Relaxed structures: SiS2

The amount of Nb in SiS2 was varied, by putting it in place of one Si atom in cells of 72, 48 and 27 atoms. In each cell the atoms and the lattice relaxed.

Nb substituting for Si in SiS2 (P-3m1), 4.17% Nb, relaxed in r2SCAN+D3(BJ) (our DFT code):
{"group": "P31m", "cell": {"a": 11.396, "c": 11.699}, "sites": [["Nb", "1a", 0, 0, 0.9692], ["S", "3c", 0, 0.1666, 0.3892], ["S", "3c", 0, 0.1839, 0.8791], ["S", "3c", 0, 0.331, 0.1129], ["S", "3c", 0, 0.3337, 0.6125], ["S", "3c", 0, 0.6641, 0.8898], ["S", "3c", 0, 0.6668, 0.3892], ["S", "3c", 0, 0.8294, 0.1099], ["S", "3c", 0, "5/6", 0.6128], ["S", "6d", 0.1667, 0.5, 0.3891], ["S", "6d", 0.1667, 0.6644, 0.1158], ["S", "6d", 0.1667, 0.6667, 0.6127], ["S", "6d", 0.1688, 0.5031, 0.8916], ["Si", "1a", 0, 0, 0.5008], ["Si", "2b", "1/3", "2/3", 0.004], ["Si", "2b", "1/3", "2/3", 0.501], ["Si", "3c", 0, 0.4987, 0.0027], ["Si", "3c", 0, 0.5002, 0.5008], ["Si", "6d", 0.1664, 0.8281, 0.0036], ["Si", "6d", 0.1667, 0.3335, 0.5009]]}

Nb substituting for Si in SiS2 (P-3m1), 4.17% Nb, relaxed in rVV10 (our DFT code):
{"group": "P31m", "cell": {"a": 11.576, "c": 11.7}, "sites": [["Nb", "1a", 0, 0, 0.9626], ["S", "3c", 0, 0.1666, 0.3874], ["S", "3c", 0, 0.1835, 0.876], ["S", "3c", 0, 0.3304, 0.1149], ["S", "3c", 0, 0.3338, 0.614], ["S", "3c", 0, 0.6631, 0.8885], ["S", "3c", 0, 0.6668, 0.3874], ["S", "3c", 0, 0.8311, 0.1099], ["S", "3c", 0, 0.8332, 0.6142], ["S", "6d", 0.1667, 0.6642, 0.1182], ["S", "6d", 0.1667, 0.5, 0.3874], ["S", "6d", 0.1668, 0.6667, 0.6143], ["S", "6d", 0.1691, 0.5029, 0.8907], ["Si", "1a", 0, 0, 0.5006], ["Si", "2b", "1/3", "2/3", 0.0046], ["Si", "2b", "1/3", "2/3", 0.5009], ["Si", "3c", 0, 0.4981, 0.0032], ["Si", "3c", 0, 0.5003, 0.5007], ["Si", "6d", 0.1657, 0.827, 0.0047], ["Si", "6d", 0.1667, 0.3336, 0.5007]]}

Nb substituting for Si in SiS2 (P-3m1), 6.25% Nb, spin-polarized, relaxed in r2SCAN+D3(BJ) (our DFT code):
48
Lattice="-6.6083 5.6832 -5.8354 6.6083 5.6832 -5.8354 6.6083 -5.715 -5.867" pbc="T T T"
S 3.315 3.798 -12.963
S 6.604 3.775 -12.975
S 1.675 6.607 -12.978
S 4.966 6.623 -12.97
Si 3.35 -0.031 -11.689
Si 6.604 -0.029 -11.685
Si 9.857 -0.031 -11.689
Si 4.958 2.82 -11.668
Si 8.249 2.82 -11.668
Si 1.65 2.853 -11.653
Si 3.32 5.669 -11.663
Si 6.604 5.667 -11.663
Si 1.703 8.501 -11.673
S 1.728 -1.015 -10.405
S 4.974 -0.98 -10.383
S 8.234 -0.98 -10.383
S 11.48 -1.015 -10.405
S -0.004 1.939 -10.386
S 3.302 1.876 -10.373
S 6.604 1.866 -10.365
S 9.906 1.876 -10.373
S 1.654 4.747 -10.36
S 4.961 4.714 -10.352
S -0.004 7.61 -10.407
S 3.318 7.557 -10.36
S 6.604 3.598 -7.326
S -4.79 6.72 -7.193
S 4.781 6.72 -7.193
S 3.284 -1.885 -7.127
S 6.604 -1.91 -7.148
S 1.633 0.939 -7.135
S 4.925 0.924 -7.143
S -3.283 3.772 -7.146
S -0.004 3.785 -7.138
S 3.274 3.772 -7.146
S -1.621 6.634 -7.119
S 1.612 6.634 -7.119
Nb 6.604 5.602 -6.093
Si 4.95 -2.83 -5.817
Si 3.279 -0.014 -5.828
Si 6.604 -0.007 -5.846
Si -1.641 2.835 -5.832
Si 1.632 2.835 -5.832
Si 4.896 2.818 -5.838
S 1.638 -0.969 -4.517
S 4.946 -0.936 -4.525
S -0.004 1.884 -4.515
S 3.281 1.873 -4.524

Nb substituting for Si in SiS2 (P-3m1), 6.25% Nb, spin-polarized, relaxed in rVV10 (our DFT code) (doubtful):
48
Lattice="-6.7001 5.8007 -5.8471 6.7001 5.8007 -5.8471 6.7001 -5.8027 -5.8491" pbc="T T T"
S 3.363 3.899 -12.985
S 6.696 3.86 -13
S 1.7 6.752 -12.994
S 5.032 6.765 -13
Si 3.396 -0.031 -11.659
Si 6.696 -0.005 -11.667
Si 9.995 -0.031 -11.659
Si 5.026 2.895 -11.67
Si 8.365 2.895 -11.67
Si -0.005 5.822 -11.674
Si 3.367 5.801 -11.668
Si 6.696 5.792 -11.674
Si 1.73 8.679 -11.665
Si 1.668 2.968 -11.645
S 1.705 -0.986 -10.412
S 11.687 -0.986 -10.412
S 3.331 1.926 -10.362
S 10.06 1.926 -10.362
S -0.005 1.974 -10.404
S -0.005 7.764 -10.373
S 5.042 -0.971 -10.34
S 8.349 -0.971 -10.34
S 6.696 1.929 -10.34
S 5.027 4.826 -10.339
S 1.679 4.868 -10.331
S 3.368 7.723 -10.345
S 6.696 3.679 -7.3
S -4.868 6.875 -7.285
S 4.859 6.875 -7.285
S 6.696 -1.893 -7.154
S 1.659 0.964 -7.152
S -3.325 3.854 -7.168
S -0.005 3.862 -7.154
S 3.316 3.854 -7.168
S 3.328 -1.902 -7.138
S 4.991 0.951 -7.147
S -1.651 6.753 -7.142
S 1.642 6.753 -7.142
Nb 6.696 5.798 -6.25
Si 5.023 -2.832 -5.798
Si 3.324 0 -5.821
Si -1.663 2.895 -5.834
Si 1.654 2.895 -5.834
Si 4.961 2.879 -5.818
S 1.664 -0.975 -4.492
S 5.012 -0.933 -4.484
S -0.005 1.929 -4.497
S 3.323 1.922 -4.498

Nb substituting for Si in SiS2 (P-3m1), 11.1% Nb, spin-polarized, relaxed in r2SCAN+D3(BJ) (our DFT code):
{"group": "R3m", "cell": {"a": 9.944, "c": 17.543}, "sites": [["Nb", "3a", 0, 0, 0.9839], ["S", "9b", 0.0898, 0.5449, 0.5874], ["S", "9b", 0.1092, 0.5546, 0.9281], ["S", "9b", 0.1103, 0.2206, 0.5934], ["S", "9b", 0.219, 0.4379, 0.7411], ["S", "9b", 0.2217, 0.4433, 0.0756], ["S", "9b", 0.222, 0.111, 0.7429], ["Si", "3a", 0, 0, 0.3352], ["Si", "3a", 0, 0, 0.6677], ["Si", "18c", 0.0036, 0.3354, 0.3355]]}

Nb substituting for Si in SiS2 (P-3m1), 11.1% Nb, spin-polarized, relaxed in rVV10 (our DFT code):
{"group": "R3m", "cell": {"a": 10.102, "c": 17.538}, "sites": [["Nb", "3a", 0, 0, 0.9789], ["S", "9b", 0.0902, 0.5451, 0.5853], ["S", "9b", 0.1089, 0.5545, 0.9276], ["S", "9b", 0.1098, 0.2197, 0.5926], ["S", "9b", 0.2205, 0.4411, 0.741], ["S", "9b", 0.2213, 0.4426, 0.0771], ["S", "9b", 0.2217, 0.1109, 0.7448], ["Si", "3a", 0, 0, 0.3357], ["Si", "3a", 0, 0, 0.6678], ["Si", "18c", 0.0046, 0.3363, 0.3363]]}

Nb substituting for Si in SiS2 (P-3m1), 11.1% Nb, spin-polarized, relaxed in LDA (GPAW) (doubtful):
{"group": "R3m", "cell": {"a": 9.86, "c": 17.097}, "sites": [["Nb", "3a", 0, 0, 0.9794], ["S", "9b", 0.0898, 0.5449, 0.5847], ["S", "9b", 0.1088, 0.5544, 0.9267], ["S", "9b", 0.1101, 0.2201, 0.5922], ["S", "9b", 0.2214, 0.4428, 0.0783], ["S", "9b", 0.2215, 0.443, 0.7424], ["S", "9b", 0.2218, 0.1109, 0.7465], ["Si", "3a", 0, 0, 0.3355], ["Si", "3a", 0, 0, 0.669], ["Si", "18c", 0.004, 0.336, 0.3366]]}
